Crystal record: K2CeI5Br (Cm)

This crystal was built from Cs2CeCl6 (P-3m1) by replacing Cl by Br, then replacing 83.3% of the Br by I in an ordered pattern, then replacing Cs by K.

How was it computed?
Structure relaxed by r2SCAN in the program VASP. Relaxed separately: PBEsol (GPAW) and the machine-learned potential MACE-MPA-0+D3(BJ).

Computing times, on virtual CPUs of a shared Intel Xeon server
Method | k-points | One run
r2SCAN (VASP) | 4×4×4 | not given
r2SCAN (GPAW) | 4×4×4 | 7.4 min on 6 CPUs
PBEsol (GPAW) | 4×4×4 | 3.4 min on 4 CPUs
MACE-MPA-0+D3(BJ) | n/a | under 1 s on 1 CPU
One run is the wall time to compute the 9-atom cell from scratch, at fixed geometry with those k-points, plus any analysis of its bands, orbitals and charges, which differs between methods.

The cell's proportions changed by 23% as it relaxed. A machine-learned potential finds that this structure, once disturbed, distorts and gains at least 22 meV per atom. Spin-orbit coupling is left out of the properties listed below, though the crystal holds I. The formation energy's elemental references include the Br2 molecule and the I2 molecule.

Where are the atoms?
The crystal is monoclinic (Cm). Its primitive cell in POSCAR format:
K2CeI5Br
1.0
8.2265 -0.0139 0.8796
-4.1253 7.1453 0
0.7284 0.4206 6.8588
I Br K Ce
5 1 2 1
Direct
0.1921 0.8386 0.7023
0.8111 0.1657 0.2851
0.1921 0.3535 0.7023
0.8111 0.6455 0.2851
0.6616 0.8308 0.8231
0.3268 0.1634 0.158
0.2574 0.6287 0.2255
0.7398 0.3699 0.8206
0.0081 0.004 0.9982

What is known of its stability?
At 0 K, MACE-MPA-0+D3(BJ) finds a vibration that is very soft or unstable.

What does the calculation predict?
Property | r2SCAN | PBEsol | MACE-MPA-0+D3(BJ)
Band gap (eV) | 0.80 | 0.73 | n/a
Formation energy (eV/atom) | −1.701 | −1.537 | −1.674
Volume per atom (Å³) | 44.07 | 41.39 | 41.38

In r2SCAN the gap is direct; the valence edge is mainly I p; the conduction edge is mainly Ce f. The hybrid HSE06 in the program VASP has no result, as it failed a test of convergence. The hybrid HSE03 in the program VASP has no result, as it failed a test of convergence.